Relaxed structures: CdCN2

Films of CdCN2 with (110) faces were cut to different thicknesses. Each has the bulk's composition, and bare surfaces. The in-plane lattice was held at the bulk's, and all atoms relaxed.

CdCN2 (I-42d), relaxed in WC (SIESTA):
{"group": "I-42d", "cell": {"a": 9.687, "c": 5.712}, "sites": [["C", "8d", 0.0724, 0.75, 0.625], ["Cd", "8d", 0.042, 0.25, 0.125], ["N", "16e", 0.0737, 0.6854, 0.4342]]}

The (110) surface of CdCN2 (I-42d), 3.4 Å film, relaxed in PBEsol (Quantum ESPRESSO):
8
Lattice="7.4359 0.0005 0 -2.1482 5.2276 0 0 0 14.8885" pbc="T T F"
N 0.01 4.968 6.407
C 0.757 4.129 6.836
Cd 0.898 1.214 7.157
N 1.56 3.235 7.218
N 6.352 0.621 7.671
Cd 3.541 3.828 7.731
C 5.549 1.516 8.052
N 4.802 2.355 8.482

The (110) surface of CdCN2 (I-42d), 3.4 Å film, relaxed in WC (SIESTA):
8
Lattice="7.4222 -0.0376 0 -2.171 5.2831 0 0 0 14.8885" pbc="T T F"
N -0.012 5.019 6.386
C 0.725 4.161 6.865
Cd 0.907 1.217 7.155
N 1.53 3.247 7.28
N 6.327 0.587 7.608
Cd 3.532 3.84 7.734
C 5.522 1.501 8.023
N 4.784 2.359 8.502

The (110) surface of CdCN2 (I-42d), 6.9 Å film, relaxed in PBEsol (Quantum ESPRESSO):
16
Lattice="7.4359 0.0005 0 -2.1482 5.2276 0 0 0 18.33" pbc="T T F"
N -0.013 4.842 6.57
C 0.657 4.052 7.176
N 6.193 0.646 7.444
Cd 0.918 1.065 7.485
N 1.385 3.204 7.784
C 5.52 1.54 7.978
Cd 3.44 3.902 8.066
N 4.889 2.416 8.546
N 1.187 0.895 9.784
Cd 1.172 2.97 10.264
C -0.794 5.055 10.352
N 3.124 3.919 10.546
Cd 4.96 2.726 10.845
N -0.644 3.946 10.886
C 3.045 5.034 11.154
N 5.115 0.839 11.76

The (110) surface of CdCN2 (I-42d), 6.9 Å film, relaxed in WC (SIESTA):
16
Lattice="7.4222 -0.0376 0 -2.171 5.2831 0 0 0 18.33" pbc="T T F"
N -0.033 4.884 6.559
C 0.631 4.076 7.198
N 6.181 0.623 7.372
Cd 0.932 1.055 7.498
N 1.37 3.207 7.823
C 5.513 1.536 7.943
Cd 3.432 3.948 8.075
N 4.888 2.437 8.534
N 1.148 0.9 9.796
Cd 1.121 2.998 10.255
C -0.835 5.103 10.387
N 3.108 3.921 10.507
Cd 4.932 2.699 10.832
N -0.667 3.984 10.958
C 3.022 5.059 11.132
N 5.097 0.817 11.771

The (110) surface of CdCN2 (I-42d), 10.3 Å film, relaxed in PBEsol (Quantum ESPRESSO):
24
Lattice="7.4359 0.0005 0 -2.1482 5.2276 0 0 0 21.7715" pbc="T T F"
N -0.081 4.824 6.614
C 0.638 4.041 7.18
Cd 0.95 1.087 7.578
N 6.217 0.658 7.697
N 1.399 3.201 7.743
Cd 3.39 3.877 8.127
C 5.54 1.567 8.189
N 4.901 2.469 8.718
N 1.411 0.877 9.864
C -0.662 5.067 10.494
N 3.13 3.991 10.648
Cd 1.262 2.8 10.808
Cd 4.98 2.8 10.963
N -0.588 3.991 11.123
C 3.055 5.067 11.277
N 5.129 0.877 11.907
N 1.183 2.468 13.054
C 1.822 1.567 13.583
Cd -0.328 3.877 13.644
N 5.116 3.202 14.028
N 2.499 0.658 14.075
Cd 4.668 1.087 14.193
C 4.356 4.041 14.592
N 3.637 4.824 15.158

The (110) surface of CdCN2 (I-42d), 10.3 Å film, relaxed in WC (SIESTA):
24
Lattice="7.4222 -0.0376 0 -2.171 5.2831 0 0 0 21.7715" pbc="T T F"
N -0.068 4.884 6.658
C 0.604 4.088 7.309
Cd 0.942 1.098 7.59
N 6.194 0.627 7.666
N 1.331 3.227 7.952
C 5.515 1.543 8.216
Cd 3.386 3.905 8.201
N 4.876 2.45 8.789
N 1.453 0.865 9.835
C -0.673 5.103 10.495
N 3.102 3.995 10.619
Cd 1.204 2.825 10.686
Cd 4.915 2.806 11.085
N -0.609 4.013 11.152
C 3.038 5.084 11.276
N 5.164 0.846 11.937
N 1.165 2.469 12.983
C 1.804 1.562 13.555
Cd -0.325 3.924 13.57
N 5.042 3.208 13.82
N 2.482 0.645 14.105
Cd 4.653 1.079 14.182
C 4.315 4.069 14.462
N 3.643 4.865 15.114

The (110) surface of CdCN2 (I-42d), 13.8 Å film, relaxed in PBEsol (Quantum ESPRESSO):
32
Lattice="7.4359 0.0005 0 -2.1482 5.2276 0 0 0 25.213" pbc="T T F"
N -0.082 4.813 6.775
C 0.629 4.032 7.353
Cd 0.927 1.07 7.726
N 6.193 0.656 7.881
N 1.381 3.192 7.93
Cd 3.381 3.867 8.315
C 5.526 1.568 8.385
N 4.899 2.472 8.924
N 1.401 0.857 9.992
C -0.664 5.055 10.636
N 3.091 3.981 10.824
Cd 1.213 2.789 10.883
Cd 4.974 2.833 11.187
N -0.58 3.993 11.282
C 2.972 5.052 11.45
N 5 0.862 12.077
N 1.126 2.325 13.136
C 1.77 1.504 13.763
N 5.041 3.248 13.931
Cd -0.241 3.745 14.026
Cd 4.612 1.131 14.33
N 2.439 0.658 14.389
C 4.354 4.062 14.577
N 3.689 4.853 15.221
N 0.066 3.542 16.289
C 0.256 2.457 16.828
Cd 2.312 0.373 16.898
N 0.423 1.341 17.332
N 4.21 1.299 17.283
Cd 6.024 0.11 17.487
C 4.154 2.426 17.86
N 4.11 3.48 18.438

The (110) surface of CdCN2 (I-42d), 13.8 Å film, relaxed in WC (SIESTA):
32
Lattice="7.4222 -0.0376 0 -2.171 5.2831 0 0 0 25.213" pbc="T T F"
N -0.031 4.878 6.845
C 0.633 4.082 7.504
N 6.194 0.645 7.842
Cd 0.951 1.081 7.763
N 1.356 3.219 8.15
C 5.535 1.563 8.414
Cd 3.415 3.924 8.421
N 4.914 2.473 9.003
N 1.393 0.842 10.005
C -0.693 5.098 10.693
Cd 1.172 2.846 10.759
N 3.091 3.999 10.824
Cd 4.927 2.819 11.312
N -0.591 4.03 11.378
C 2.954 5.076 11.494
N 4.988 0.824 12.166
N 1.125 2.324 13.047
C 1.753 1.495 13.719
N 5.009 3.243 13.835
Cd -0.234 3.786 13.901
N 2.412 0.633 14.389
Cd 4.588 1.162 14.454
C 4.33 4.075 14.52
N 3.669 4.865 15.208
N 0.018 3.548 16.21
Cd 2.235 0.351 16.792
C 0.217 2.465 16.799
N 4.195 1.297 17.063
N 0.394 1.349 17.371
Cd 5.986 0.062 17.45
C 4.102 2.42 17.709
N 4.014 3.453 18.368
